Relaxed structures: HfZrTiN3

In HfZrTiN3, one Ti atom in 4 was replaced by Nb, W or Bi. All runs used one cell of 24 atoms, in which the atoms and the lattice relaxed.

Nb substituting for Ti in HfZrTiN3 (P3m1), 1 in 4, relaxed in r2SCAN (VASP):
{"group": "P3m1", "cell": {"a": 6.338, "c": 7.7}, "sites": [["Hf", "1c", "2/3", "1/3", 0.9934], ["Hf", "3d", 0.1662, 0.3324, 0.9916], ["N", "1a", 0, 0, 0.1578], ["N", "1b", "1/3", "2/3", 0.8286], ["N", "1c", "2/3", "1/3", 0.5146], ["N", "3d", 0.0004, 0.5002, 0.1588], ["N", "3d", 0.1712, 0.3424, 0.5131], ["N", "3d", 0.3402, 0.1701, 0.8294], ["Nb", "1a", 0, 0, 0.665], ["Ti", "3d", 0.5004, 0.0008, 0.665], ["Zr", "1b", "1/3", "2/3", 0.3398], ["Zr", "3d", 0.3316, 0.1658, 0.3424]]}

Nb substituting for Ti in HfZrTiN3 (P3m1), 1 in 4, relaxed in PBEsol (Quantum ESPRESSO):
{"group": "P3m1", "cell": {"a": 6.293, "c": 7.658}, "sites": [["Hf", "1c", "2/3", "1/3", 0.993], ["Hf", "3d", 0.1664, 0.3329, 0.9921], ["N", "1a", 0, 0, 0.1599], ["N", "1b", "1/3", "2/3", 0.8256], ["N", "1c", "2/3", "1/3", 0.5155], ["N", "3d", 0.0002, 0.5001, 0.1604], ["N", "3d", 0.1706, 0.3411, 0.5138], ["N", "3d", 0.3397, 0.1699, 0.8267], ["Nb", "1a", 0, 0, 0.6656], ["Ti", "3d", 0.5003, 0.0006, 0.6655], ["Zr", "1b", "1/3", "2/3", 0.3401], ["Zr", "3d", 0.3325, 0.1662, 0.3417]]}

W substituting for Ti in HfZrTiN3 (P3m1), 1 in 4, relaxed in r2SCAN (VASP):
{"group": "P3m1", "cell": {"a": 6.334, "c": 7.659}, "sites": [["Hf", "1c", "2/3", "1/3", 0.9941], ["Hf", "3d", 0.1657, 0.3314, 0.9896], ["N", "1a", 0, 0, 0.158], ["N", "1b", "1/3", "2/3", 0.8279], ["N", "1c", "2/3", "1/3", 0.5155], ["N", "3d", 0.0004, 0.5002, 0.1587], ["N", "3d", 0.1705, 0.341, 0.5153], ["N", "3d", 0.3411, 0.1705, 0.8275], ["Ti", "3d", 0.5009, 0.0019, 0.6642], ["W", "1a", 0, 0, 0.6684], ["Zr", "1b", "1/3", "2/3", 0.3381], ["Zr", "3d", 0.3316, 0.1658, 0.3441]]}

W substituting for Ti in HfZrTiN3 (P3m1), 1 in 4, relaxed in PBEsol (Quantum ESPRESSO):
{"group": "P3m1", "cell": {"a": 6.286, "c": 7.623}, "sites": [["Hf", "1c", "2/3", "1/3", 0.993], ["Hf", "3d", 0.1662, 0.3324, 0.9907], ["N", "1a", 0, 0, 0.1597], ["N", "1b", "1/3", "2/3", 0.8248], ["N", "1c", "2/3", "1/3", 0.5164], ["N", "3d", 0.0001, 0.5001, 0.1603], ["N", "3d", 0.1694, 0.3389, 0.5162], ["N", "3d", 0.3385, 0.1692, 0.8246], ["Ti", "3d", 0.5006, 0.0011, 0.6652], ["W", "1a", 0, 0, 0.6664], ["Zr", "1b", "1/3", "2/3", 0.3398], ["Zr", "3d", 0.3323, 0.1662, 0.343]]}

Bi substituting for Ti in HfZrTiN3 (P3m1), 1 in 4, relaxed in r2SCAN (VASP):
{"group": "P3m1", "cell": {"a": 6.423, "c": 7.841}, "sites": [["Bi", "1a", 0, 0, 0.6638], ["Hf", "1c", "2/3", "1/3", 0.0043], ["Hf", "3d", 0.1697, 0.3394, 0.9986], ["N", "1a", 0, 0, 0.1573], ["N", "1b", "1/3", "2/3", 0.83], ["N", "1c", "2/3", "1/3", 0.5174], ["N", "3d", 0.0023, 0.5012, 0.1575], ["N", "3d", 0.1767, 0.3535, 0.5042], ["N", "3d", 0.3491, 0.1746, 0.8404], ["Ti", "3d", 0.5004, 0.0009, 0.6631], ["Zr", "1b", "1/3", "2/3", 0.3295], ["Zr", "3d", 0.3439, 0.1719, 0.3354]]}

Bi substituting for Ti in HfZrTiN3 (P3m1), 1 in 4, relaxed in PBEsol (Quantum ESPRESSO):
{"group": "P3m1", "cell": {"a": 6.386, "c": 7.782}, "sites": [["Bi", "1a", 0, 0, 0.6642], ["Hf", "1c", "2/3", "1/3", 0.0043], ["Hf", "3d", 0.1697, 0.3393, 0.9984], ["N", "1a", 0, 0, 0.1591], ["N", "1b", "1/3", "2/3", 0.8274], ["N", "1c", "2/3", "1/3", 0.5165], ["N", "3d", 0.0008, 0.5004, 0.1597], ["N", "3d", 0.1776, 0.3552, 0.5047], ["N", "3d", 0.3506, 0.1753, 0.8378], ["Ti", "3d", 0.0004, 0.5002, 0.6638], ["Zr", "1b", "1/3", "2/3", 0.3285], ["Zr", "3d", 0.3417, 0.1709, 0.3357]]}
